Computed properties of TaTi3Si3Ge (Pm)

This crystal was derived from NbTi3Si3Ge (Pm; itself made from TiSi by substitution) by replacing Nb by Ta.

How was it computed?
The DFT code relaxed the cell in PBEsol, with the DFT code's soft PAW datasets, plane waves to 420 eV, Gaussian smearing of 0.1 eV. A copy was also relaxed with the machine-learned potential PET-OMAD-S.

Computing times, on virtual CPUs of a shared Intel Xeon (Granite Rapids) server
Method | k-points | One run
PBEsol | 8×10×5 | 2.4 min on 1 CPU
r2SCAN+SOC | 8×10×5 | 9.2 min on 2 CPUs
PET-OMAD-S | n/a | under 1 s on 1 CPU
One run is the wall time to compute the 8-atom cell from scratch, at fixed geometry with those k-points, plus any analysis of its bands, orbitals and charges, which differs between methods.

The relaxed crystal lies within 0.1 Å of the higher symmetry Pmm2. In a test of crystals so near a higher symmetry, about one in twenty had stopped over 1 meV per atom short of its minimum. The density of states is a broadened average over interpolated bands, and can be 20% or more from the value at the Fermi level itself.

Where are the atoms?
The crystal is monoclinic (Pm). Its primitive cell in POSCAR format:
TaTi3Si3Ge
1.0
4.4193 0 0.0735
0 3.5788 0
-0.1158 0 7.5125
Si Ti Ge Ta
3 3 1 1
Direct
0.4498 0 0.7502
0.451 0 0.25
0.9604 0.5 0.7554
0.4448 0.5 0.4989
0.4481 0.5 0.0003
0.9466 0 0.9912
0.9491 0.5 0.2449
0.9443 0 0.509

What does the calculation predict?
Property | PBEsol | PET-OMAD-S
Formation energy (eV/atom) | −0.508 | −0.508
Volume per atom (Å³) | 14.86 | 14.88
Density of states at E_F (states/eV per atom) | 0.59 | n/a

It has no band gap in PBEsol, and the states at the Fermi level are mainly Ti d.

What is known of its stability?
At 0 K, PET-OMAD-S finds it unstable, with imaginary vibration at the zone centre (down to 35i cm⁻¹).